Crystal record: Li8SiGeO8 (Amm2)

Li8SiGeO8 was modelled from Li4GeO4 (Cmcm) by replacing 50% of the Ge by Si in an ordered pattern.

We optimised the atoms and lattice with plane-wave PBEsol in Quantum ESPRESSO, keeping the symmetry. We then ran the hybrid HSE06 (VASP) and MS2 (GPAW) on the result. For comparison we relaxed it with the machine-learned potential MACE-MPA-0.

Computing times, on virtual CPUs of a shared server
Method | k-points | One run
PBEsol (Quantum ESPRESSO) | 4×4×4 | 2.4 min on 2 CPUs
MS2 (GPAW) | 4×4×4 | not given
HSE06 (VASP) | 2×2×2 | not given
MACE-MPA-0 | n/a | under 1 s on 1 CPU
One run is the wall time to compute the 18-atom cell from scratch, at fixed geometry with those k-points, plus any analysis of its bands, orbitals and charges, which differs between methods.

Property | Method and value
Band gap (eV) | PBEsol gives 4.58, HSE06 gives 6.53, MS2 gives 5.00
Formation energy (eV/atom) | PBEsol gives −2.239, MACE-MPA-0 gives −2.287
Volume per atom (Å³) | PBEsol gives 9.27, MACE-MPA-0 gives 9.80
Bulk modulus (GPa) | MACE-MPA-0 gives 88
Harmonic-mean electron mass (m_e) | PBEsol gives 0.639

In PBEsol the gap is direct; the valence edge is mainly O p. The force field rigid-ion Morse disagrees on the bulk modulus, giving 115 GPa.

At 0 K, MACE-MPA-0 finds no imaginary vibration in a supercell of 72 atoms.

data_Li8SiGeO8
_symmetry_space_group_name_H-M 'Amm2'
_symmetry_Int_Tables_number 38
_cell_length_a 5.961
_cell_length_b 7.664
_cell_length_c 7.305
_cell_angle_alpha 90
_cell_angle_beta 90
_cell_angle_gamma 90
loop_
_atom_site_label
_atom_site_fract_x
_atom_site_fract_y
_atom_site_fract_z
Li1 0 0.3508 0.2227
Li2 0.5 0.148 0.2737
Li3 0.2437 0.1624 0.001
O1 0.5 0.3018 0.0386
O2 0 0.1827 0.4564
O3 0.2533 0 0.7989
O4 0.2299 0 0.2082
Si1 0 0 0.3371
Ge1 0.5 0 0.662

Si has 4 O at 1.65 to 1.66 Å; Ge has 4 O at 1.77 to 1.78 Å.